Relaxed structures: LiSrZnF6

Films of LiSrZnF6 with (11-20) faces were cut to different thicknesses. Each has the bulk's composition, and bare surfaces. The in-plane lattice was held at the bulk's, and all atoms relaxed.

The (11-20) surface of LiSrZnF6 (P312), 5.1 Å film, relaxed in r2SCAN:
18
Lattice="5.2332 0 0 0 8.8923 0 0 0 17.5468" pbc="T T F"
F 3.654 8.484 6.467
F 4.207 2.94 7.162
F 3.759 5.836 7.338
Zn 4.78 7.41 7.472
Li 5.145 4.408 7.606
F 0.944 6.174 7.639
F 0.632 0.002 7.903
Sr 2.781 1.295 8.027
F 1.483 3.467 8.398
F 3.75 7.913 9.148
Sr 2.453 5.741 9.52
F 4.601 4.448 9.643
F 4.289 1.728 9.908
Li 0.089 8.854 9.94
Zn 0.453 2.964 10.075
F 1.474 1.389 10.208
F 1.026 7.386 10.384
F 1.579 4.037 11.08

The (11-20) surface of LiSrZnF6 (P312), 5.1 Å film, relaxed in PBEsol:
18
Lattice="5.2088 0 0 0 8.9167 0 0 0 17.5468" pbc="T T F"
F 3.658 8.554 6.488
F 4.135 2.947 7.12
F 3.715 5.869 7.324
Zn 4.762 7.437 7.476
Li 5.086 4.41 7.59
F 0.93 6.166 7.638
F 0.676 8.896 7.932
Sr 2.771 1.307 8.046
F 1.455 3.455 8.372
F 3.753 7.913 9.175
Sr 2.437 5.766 9.501
F 4.532 4.438 9.614
F 4.278 1.708 9.909
Li 0.123 8.868 9.956
Zn 0.447 2.978 10.071
F 1.493 1.411 10.223
F 1.073 7.405 10.426
F 1.551 4.096 11.059

The (11-20) surface of LiSrZnF6 (P312), 7.7 Å film, relaxed in r2SCAN:
27
Lattice="5.2332 0 0 0 8.8923 0 0 0 20.1208" pbc="T T F"
F 3.935 8.644 6.649
F 3.639 3.147 6.665
F 3.787 5.989 7.099
Li 4.71 4.345 7.523
Zn 4.9 7.369 7.574
Sr 2.605 1.479 7.903
F 0.921 8.662 8.026
F 0.754 3.065 8.249
F 0.82 6.023 8.177
F 3.913 4.174 9.28
F 3.958 7.792 9.271
F 3.965 1.485 9.86
Li 0 0.025 10.06
Zn 0 3.001 10.06
Sr 2.617 6.009 10.06
F 1.268 1.485 10.261
F 1.32 4.174 10.841
F 1.275 7.792 10.85
F 4.479 3.065 11.872
F 4.414 6.023 11.944
F 4.312 8.662 12.095
Sr 2.628 1.479 12.218
Zn 0.333 7.369 12.547
Li 0.523 4.345 12.598
F 1.447 5.989 13.022
F 1.594 3.147 13.456
F 1.298 8.644 13.472

The (11-20) surface of LiSrZnF6 (P312), 7.7 Å film, relaxed in PBEsol:
27
Lattice="5.2088 0 0 0 8.9167 0 0 0 20.1208" pbc="T T F"
F 3.945 8.687 6.633
F 3.658 3.111 6.658
F 3.903 5.992 6.93
Li 4.73 4.347 7.487
Zn 4.922 7.394 7.538
Sr 2.608 1.473 7.884
F 0.935 8.712 8.046
F 0.888 6.068 8.162
F 0.8 3.078 8.252
F 3.942 7.773 9.235
F 3.923 4.225 9.255
F 3.946 1.494 9.83
Li 0 0.002 10.06
Zn 0 3.017 10.06
Sr 2.604 6.024 10.06
F 1.263 1.494 10.291
F 1.286 4.225 10.865
F 1.267 7.773 10.886
F 4.409 3.078 11.869
F 4.321 6.068 11.959
F 4.274 8.712 12.075
Sr 2.601 1.473 12.237
Li 0.479 4.347 12.634
Zn 0.287 7.394 12.583
F 1.306 5.992 13.191
F 1.55 3.111 13.462
F 1.264 8.687 13.488

The (11-20) surface of LiSrZnF6 (P312), 10.3 Å film, relaxed in r2SCAN:
36
Lattice="5.2332 0 0 0 8.8923 0 0 0 22.6949" pbc="T T F"
F 3.79 8.546 6.468
F 3.818 3.064 6.997
F 3.596 5.902 7.381
Zn 4.727 7.369 7.543
Li 4.867 4.358 7.742
Sr 2.604 1.311 7.98
F 0.776 6.065 7.951
F 0.688 8.71 8.087
F 1.133 3.247 8.476
F 3.57 8.005 9.075
F 4.269 1.63 9.629
F 4.265 4.36 9.584
Sr 2.483 5.974 9.85
Li 5.069 8.878 10.04
Zn 0.224 2.96 10.218
F 1.466 1.461 10.53
F 0.642 7.311 10.693
F 1.351 4.219 11.057
F 3.882 8.665 11.638
F 4.592 2.865 12.001
F 3.767 5.908 12.164
Zn 5.009 7.407 12.477
Li 0.165 4.431 12.655
Sr 2.75 1.528 12.845
F 0.964 6.076 13.066
F 0.968 8.806 13.111
F 1.663 3.559 13.62
F 4.101 7.693 14.219
F 4.545 4.264 14.608
F 4.457 1.618 14.744
Sr 2.629 5.757 14.715
Li 0.366 8.804 14.953
Zn 0.506 2.923 15.152
F 1.637 1.456 15.314
F 1.415 7.51 15.698
F 1.443 4.1 16.226

The (11-20) surface of LiSrZnF6 (P312), 10.3 Å film, relaxed in PBEsol:
36
Lattice="5.2088 0 0 0 8.9167 0 0 0 22.6949" pbc="T T F"
F 3.785 8.591 6.481
F 3.733 3.056 6.946
F 3.558 5.933 7.383
Zn 4.71 7.392 7.556
Li 4.792 4.355 7.699
Sr 2.591 1.301 7.964
F 0.77 6.064 7.96
F 0.712 8.726 8.105
F 1.064 3.187 8.427
F 3.559 8.027 9.102
F 4.181 4.349 9.535
F 4.201 1.618 9.635
Sr 2.476 6.013 9.856
Li 5.06 0.005 10.068
Zn 0.187 2.974 10.191
F 1.43 1.485 10.552
F 0.68 7.363 10.719
F 1.304 4.27 11.002
F 3.905 8.728 11.693
F 4.529 2.905 11.976
F 3.779 5.943 12.143
Zn 5.022 7.432 12.504
Li 0.148 4.464 12.627
Sr 2.733 1.555 12.839
F 1.008 6.077 13.06
F 1.028 8.807 13.16
F 1.65 3.568 13.592
F 4.144 7.646 14.268
F 4.497 4.268 14.59
F 4.438 1.605 14.735
Sr 2.618 5.759 14.731
Li 0.417 8.814 14.996
Zn 0.499 2.934 15.139
F 1.65 1.474 15.312
F 1.476 7.514 15.749
F 1.423 4.132 16.213
